Trigonal Sc2MnBiO6 from first principles

Sc2MnBiO6 was derived from Sc2TiBiO6 (R3; itself made from BiFeO3 by substitution) by replacing Ti by Mn.

Method
We optimised the atoms and lattice with plane-wave PBE in Quantum ESPRESSO, keeping the symmetry. For comparison we relaxed it with the machine-learned potential SevenNet-0.

Computing times, on virtual CPUs of a shared server
Method | k-points | One run
PBE (Quantum ESPRESSO) | 7×7×7 | 3.2 min on 8 CPUs
SevenNet-0 | n/a | under 1 s on 1 CPU
One run is the wall time to compute the 10-atom cell from scratch, at fixed geometry with those k-points, plus any analysis of its bands, orbitals and charges, which differs between methods.

A machine-learned potential finds that this structure, once disturbed, distorts and gains at least 17 meV per atom. The density of states is a broadened average over interpolated bands, and can be 20% or more from the value at the Fermi level itself. PBE often misses the gap of magnetic compounds like this one. The formation energy's elemental references include antiferromagnetic fcc Mn. The spins were started parallel, and another order may lie lower.

Properties
Method | Formation energy (eV/atom) | Spin moment per atom (μB) | Volume per atom (Å³) | Density of states at E_F (states/eV per atom)
PBE | −2.380 | 0.40 | 12.60 | 0.40
SevenNet-0 | n/a | n/a | 12.78 | n/a

It has no band gap in PBE, and the states at the Fermi level are mainly Mn d and O p.

Stability
At 0 K, SevenNet-0 finds it unstable, with imaginary vibration at the zone centre (down to 114i cm⁻¹).

Structure
The crystal is trigonal (R3). Its primitive cell in extended XYZ format, in Å:
10
Lattice="2.731 1.5767 4.8754 -2.731 1.5767 4.8754 0 -3.1535 4.8754" pbc="T T T"
O -1.861 0.069 6.643
O 0.99 1.577 6.643
O 0.87 -1.646 6.643
O -0.95 1.195 8.965
O 1.51 0.226 8.965
O -0.559 -1.42 8.965
Sc 0 0 3.1
Sc 0 0 10.603
Mn 0 0 7.584
Bi 0 0 14.584